Relaxed structures: Ga4AsN3

In Ga4AsN3, every As atom was replaced by P or Sb. Each began in the structure of Ga4AsN3, and the atoms and the lattice relaxed within its symmetry.

Ga4PN3 (P-43m), held on the lattice of Ga4AsN3, relaxed in PBEsol (VASP):
{"group": "P-43m", "cell": {"a": 4.799}, "sites": [["Ga", "4e", 0.2692, 0.2692, 0.7308], ["N", "3c", 0, 0.5, 0.5], ["P", "1a", 0, 0, 0]]}
